Relaxed structures: Al2TiO5

In Al2TiO5, one Al atom in 12 was replaced by Ni, As or In. All runs used one cell of 48 atoms, in which the atoms and the lattice relaxed.

Ni substituting for Al in Al2TiO5 (Cmcm), 1 in 12, spin-polarized, relaxed in HSE06:
48
Lattice="5.3856 4.6849 0.0031 -5.3856 4.6849 0.0031 0 0.0065 9.6712" pbc="T T T"
Al 0.007 1.318 0.54
Ni 1.795 5.945 0.511
Al -1.802 6.003 0.543
O 1.795 1.742 0.646
O -1.785 1.825 0.658
O -0.01 6.51 0.661
O 1.795 4.192 1.106
O -1.792 4.281 1.145
O -0.003 8.966 1.148
O -0.002 2.223 2.425
Ti 1.795 2.937 2.44
Ti -1.799 2.981 2.435
O -1.793 6.908 2.428
Ti 0.004 7.666 2.438
O 1.795 6.96 2.527
O -1.778 4.274 3.718
O 1.795 4.269 3.687
O -0.017 8.959 3.721
O -1.784 1.773 4.203
O 1.795 1.759 4.186
O -0.011 6.458 4.207
Al -0.002 1.316 4.311
Al -1.793 6.001 4.314
Al 1.795 6.015 4.289
Al -1.787 3.367 5.383
Al 1.795 3.388 5.367
Al -0.008 8.052 5.386
O 0.015 2.923 5.494
O -1.81 7.608 5.497
O 1.795 7.614 5.498
O 0.004 0.416 5.976
O -1.8 5.101 5.979
O 1.795 5.116 5.951
O -1.787 2.456 7.231
Ti 1.795 6.428 7.235
O -0.008 7.141 7.234
Ti -0.004 1.715 7.253
O 1.795 2.446 7.274
Ti -1.792 6.4 7.256
O -0.026 0.427 8.547
O 1.795 5.069 8.48
O -1.769 5.112 8.55
O 1.795 7.654 8.944
O -0.003 2.918 9.016
O -1.792 7.603 9.019
Al 1.795 3.338 9.106
Al -1.793 3.387 9.146
Al -0.002 8.072 9.149

Ni substituting for Al in Al2TiO5 (Cmcm), 1 in 12, spin-polarized, relaxed in PBEsol (doubtful):
48
Lattice="5.4208 4.6697 0.0099 -5.4208 4.6697 0.0099 0 0.0204 9.6637" pbc="T T T"
Al 0.02 1.3 0.544
Ni 1.807 6.021 0.505
O -1.778 1.753 0.635
Al -1.827 5.97 0.554
O -0.029 6.423 0.645
O 1.807 1.762 0.654
O -1.813 4.246 1.146
O 1.807 4.271 1.122
O 0.006 8.915 1.156
O 0.001 2.21 2.419
Ti -1.813 2.948 2.435
Ti 1.807 2.971 2.422
O -1.808 6.879 2.429
Ti 0.006 7.618 2.445
O 1.807 6.948 2.547
O -1.789 4.266 3.707
O 1.807 4.276 3.691
O -0.018 8.936 3.717
O -1.795 1.765 4.21
O 1.807 1.772 4.189
O -0.012 6.435 4.22
Al 0.002 1.329 4.29
Al -1.808 5.999 4.3
Al 1.807 6.018 4.288
Al -1.803 3.364 5.381
Al 1.807 3.368 5.373
Al -0.004 8.034 5.391
O 0.004 2.934 5.491
O -1.811 7.603 5.501
O 1.807 7.606 5.495
O 1.807 5.105 5.946
O 0.005 0.428 5.971
O -1.812 5.098 5.98
Ti 0.004 1.735 7.249
Ti 1.807 6.396 7.236
O -1.808 2.475 7.268
O 1.807 2.47 7.251
Ti -1.811 6.405 7.259
O 0.001 7.145 7.278
O 1.807 5.059 8.445
O 0.029 0.419 8.529
O -1.836 5.089 8.539
O 0.009 2.929 9.024
O -1.816 7.599 9.034
Al -1.787 3.356 9.139
Al 1.807 3.37 9.128
O 1.807 7.592 9.078
Al -0.02 8.026 9.148

Ni substituting for Al in Al2TiO5 (Cmcm), 1 in 12, spin-polarized, relaxed in r2SCAN:
48
Lattice="5.3943 4.6921 0.0021 -5.3943 4.6921 0.0021 0 0.0043 9.6903" pbc="T T T"
Al 0.009 1.319 0.544
Ni 1.798 5.949 0.518
Al -1.808 6.011 0.546
O 1.798 1.737 0.642
O -1.785 1.826 0.649
O -0.013 6.518 0.651
O 1.798 4.197 1.107
O -1.796 4.288 1.144
O -0.002 8.98 1.146
O -0.003 2.207 2.428
Ti 1.798 2.931 2.448
Ti -1.805 2.978 2.437
O -1.795 6.899 2.43
Ti 0.006 7.67 2.439
O 1.798 6.955 2.537
O -1.78 4.279 3.724
O 1.798 4.274 3.695
O -0.018 8.971 3.726
O -1.787 1.768 4.22
O 1.798 1.753 4.199
O -0.011 6.46 4.222
Al -0.003 1.316 4.316
Al -1.796 6.008 4.318
Al 1.798 6.022 4.297
Al -1.79 3.371 5.394
Al 1.798 3.393 5.383
Al -0.008 8.063 5.396
O 0.014 2.933 5.495
O -1.812 7.625 5.497
O 1.798 7.631 5.502
O 0.005 0.414 5.986
O -1.803 5.107 5.988
O 1.798 5.124 5.96
O -1.787 2.476 7.248
Ti -0.004 1.722 7.266
O 1.798 2.465 7.284
Ti -1.794 6.414 7.268
Ti 1.798 6.444 7.254
O -0.011 7.168 7.25
O 1.798 5.072 8.49
O -0.028 0.426 8.565
O -1.771 5.118 8.567
O -0.001 2.929 9.044
O -1.797 7.622 9.046
O 1.798 7.679 8.961
Al 1.798 3.344 9.121
Al -1.797 3.389 9.158
Al -0.001 8.081 9.16

Ni substituting for Al in Al2TiO5 (Cmcm), 1 in 12, spin-polarized, relaxed in r2SCAN+rVV10:
48
Lattice="5.3889 4.6819 0.0017 -5.3889 4.6819 0.0017 0 0.0034 9.6642" pbc="T T T"
Al 0.01 1.315 0.544
Ni 1.796 5.938 0.518
Al -1.806 5.997 0.546
O 1.796 1.73 0.639
O -1.783 1.818 0.645
O -0.014 6.5 0.647
O 1.796 4.188 1.106
O -1.793 4.276 1.141
O -0.003 8.958 1.143
O -0.003 2.195 2.422
Ti 1.796 2.92 2.441
Ti -1.803 2.964 2.429
O -1.794 6.877 2.424
Ti 0.007 7.646 2.431
O 1.796 6.932 2.526
O -1.779 4.268 3.712
O 1.796 4.262 3.685
O -0.017 8.95 3.714
O 1.796 1.744 4.191
O -1.786 1.759 4.209
O -0.01 6.441 4.211
Al -0.003 1.312 4.302
Al -1.794 5.994 4.303
Al 1.796 6.006 4.284
Al -1.789 3.364 5.38
Al 1.796 3.384 5.372
Al -0.007 8.046 5.382
O 0.013 2.93 5.479
O -1.809 7.612 5.481
O 1.796 7.618 5.486
O 1.796 5.113 5.946
O 0.005 0.415 5.971
O -1.801 5.097 5.972
Ti -0.004 1.724 7.246
O -1.786 2.478 7.231
Ti -1.792 6.406 7.248
Ti 1.796 6.436 7.234
O -0.01 7.159 7.233
O 1.796 2.467 7.263
O -0.028 0.426 8.54
O -1.768 5.108 8.542
O 1.796 5.062 8.466
O 1.796 7.665 8.94
O 0 2.926 9.02
O -1.796 7.608 9.021
Al 1.796 3.337 9.095
Al -1.795 3.382 9.13
Al -0.002 8.063 9.131

As substituting for Al in Al2TiO5 (Cmcm), 1 in 12, relaxed in HSE06:
48
Lattice="5.4353 4.7044 0.0213 -5.4353 4.7044 0.0213 0 0.0439 9.7046" pbc="T T T"
Al 0.056 1.282 0.488
Al -1.868 5.986 0.51
O 1.812 1.709 0.644
As 1.812 5.86 0.575
O -1.655 1.838 0.685
O -0.157 6.542 0.706
O 1.812 4.086 1.074
O -1.835 4.28 1.137
O 0.023 8.984 1.158
Ti 1.812 2.935 2.541
Ti -1.802 3.023 2.473
Ti -0.01 7.727 2.494
O 0.021 2.267 2.556
O -1.833 6.971 2.577
O 1.812 7.149 2.713
O -1.749 4.329 3.74
O 1.812 4.329 3.713
O -0.063 9.033 3.762
Al -0.011 1.359 4.324
O -1.806 1.816 4.266
O 1.812 1.783 4.255
Al -1.801 6.063 4.345
O -0.006 6.52 4.287
Al 1.812 6.092 4.356
Al -1.788 3.414 5.404
Al 1.812 3.436 5.424
Al -0.024 8.119 5.425
O 0.019 2.971 5.531
O -1.831 7.676 5.553
O 1.812 7.695 5.577
O 0 0.443 5.983
O -1.812 5.147 6.005
O 1.812 5.173 6.016
Ti -0.008 1.745 7.253
O -1.794 2.48 7.253
O 1.812 2.468 7.278
Ti -1.804 6.45 7.275
Ti 1.812 6.55 7.259
O -0.017 7.184 7.274
O -0.024 0.442 8.548
O -1.787 5.146 8.57
O 1.812 5.145 8.594
O 1.812 7.733 8.908
O 0.022 2.963 8.982
O -1.833 7.667 9.003
Al 1.812 3.325 9.081
Al -1.789 3.412 9.17
Al -0.022 8.117 9.191

As substituting for Al in Al2TiO5 (Cmcm), 1 in 12, relaxed in PBEsol:
48
Lattice="5.4581 4.7173 0.0127 -5.4581 4.7173 0.0127 0 0.0263 9.6802" pbc="T T T"
Al 0.052 1.303 0.525
Al -1.871 6.02 0.538
O 1.819 1.715 0.633
As 1.819 5.915 0.565
O -1.685 1.847 0.675
O -0.135 6.564 0.688
O 1.819 4.102 1.077
O -1.834 4.296 1.138
O 0.015 9.013 1.151
O 0.021 2.229 2.506
Ti 1.819 2.925 2.509
Ti -1.806 3.007 2.454
O -1.84 6.946 2.518
Ti -0.014 7.724 2.467
O 1.819 7.122 2.649
O -1.761 4.327 3.722
O 1.819 4.323 3.69
O -0.058 9.044 3.735
O -1.813 1.801 4.242
O 1.819 1.769 4.242
Al -0.009 1.348 4.31
Al -1.811 6.066 4.323
Al 1.819 6.09 4.324
O -0.006 6.519 4.254
Al -1.801 3.408 5.391
Al 1.819 3.423 5.403
Al -0.019 8.125 5.404
O 0.015 2.967 5.503
O -1.834 7.685 5.515
O 1.819 7.703 5.531
O -0.001 0.431 5.98
O -1.818 5.149 5.993
O 1.819 5.172 5.984
Ti -0.008 1.753 7.243
O -1.805 2.498 7.241
Ti 1.819 6.548 7.235
O 1.819 2.482 7.254
Ti -1.811 6.471 7.256
O -0.014 7.215 7.253
O -0.023 0.442 8.535
O 1.819 5.14 8.532
O -1.796 5.159 8.548
O 1.819 7.742 8.901
O 0.018 2.967 8.976
O -1.837 7.685 8.988
Al 1.819 3.327 9.056
Al -1.796 3.418 9.133
Al -0.024 8.135 9.146

As substituting for Al in Al2TiO5 (Cmcm), 1 in 12, relaxed in r2SCAN:
48
Lattice="5.4453 4.7108 0.0175 -5.4453 4.7108 0.0175 0 0.036 9.7138" pbc="T T T"
Al 0.055 1.29 0.506
Al -1.87 6.001 0.524
O 1.815 1.707 0.632
As 1.815 5.87 0.573
O -1.666 1.838 0.672
O -0.149 6.548 0.69
O 1.815 4.091 1.073
O -1.835 4.288 1.136
O 0.02 8.999 1.154
O 0.021 2.239 2.536
Ti 1.815 2.926 2.534
Ti -1.805 3.015 2.468
Ti -0.011 7.726 2.486
O -1.836 6.949 2.553
O 1.815 7.138 2.703
O -1.751 4.328 3.744
O 1.815 4.328 3.714
O -0.064 9.039 3.761
Al -0.011 1.352 4.327
O -1.808 1.805 4.273
O 1.815 1.771 4.26
Al -1.805 6.062 4.344
O -0.007 6.516 4.29
Al 1.815 6.092 4.354
Al -1.792 3.412 5.409
Al 1.815 3.434 5.428
Al -0.023 8.123 5.427
O 0.019 2.974 5.524
O -1.834 7.685 5.542
O 1.815 7.705 5.564
O 0.001 0.436 5.991
O -1.816 5.147 6.009
O 1.815 5.173 6.014
Ti -0.008 1.749 7.264
O -1.797 2.499 7.261
O 1.815 2.485 7.283
Ti -1.807 6.46 7.282
Ti 1.815 6.558 7.265
O -0.018 7.209 7.279
O -0.025 0.442 8.563
O 1.815 5.144 8.591
O -1.79 5.153 8.581
O 1.815 7.75 8.921
O 0.021 2.972 9.003
O -1.836 7.683 9.02
Al 1.815 3.325 9.085
Al -1.793 3.416 9.172
Al -0.022 8.126 9.189

As substituting for Al in Al2TiO5 (Cmcm), 1 in 12, relaxed in r2SCAN+rVV10:
48
Lattice="5.4405 4.7005 0.0155 -5.4405 4.7005 0.0155 0 0.032 9.6843" pbc="T T T"
Al 0.054 1.291 0.517
Al -1.868 5.991 0.532
O 1.813 1.703 0.629
As 1.813 5.86 0.572
O -1.669 1.83 0.667
O -0.144 6.531 0.682
O 1.813 4.084 1.07
O -1.834 4.278 1.134
O 0.02 8.979 1.15
O 0.021 2.22 2.514
Ti 1.813 2.91 2.52
Ti -1.803 3 2.458
O -1.835 6.92 2.53
Ti -0.011 7.701 2.474
O 1.813 7.118 2.69
O -1.747 4.314 3.73
O 1.813 4.314 3.697
O -0.067 9.015 3.746
O 1.813 1.76 4.244
Al -0.01 1.343 4.313
O -1.806 1.794 4.257
Al -1.803 6.043 4.329
Al 1.813 6.073 4.336
O -0.008 6.494 4.273
Al -1.79 3.402 5.394
Al 1.813 3.424 5.41
Al -0.023 8.102 5.409
O 0.019 2.967 5.503
O -1.833 7.668 5.518
O 1.813 7.688 5.541
O 0.002 0.433 5.976
O -1.815 5.134 5.992
O 1.813 5.16 5.994
Ti -0.008 1.748 7.245
O -1.795 2.497 7.239
Ti 1.813 6.545 7.241
O 1.813 2.482 7.26
Ti -1.806 6.449 7.26
O -0.018 7.197 7.255
O -0.026 0.443 8.54
O -1.788 5.144 8.556
O 1.813 5.132 8.559
O 1.813 7.738 8.892
O 0.02 2.969 8.978
O -1.833 7.67 8.994
Al 1.813 3.318 9.054
Al -1.792 3.408 9.14
Al -0.022 8.109 9.156
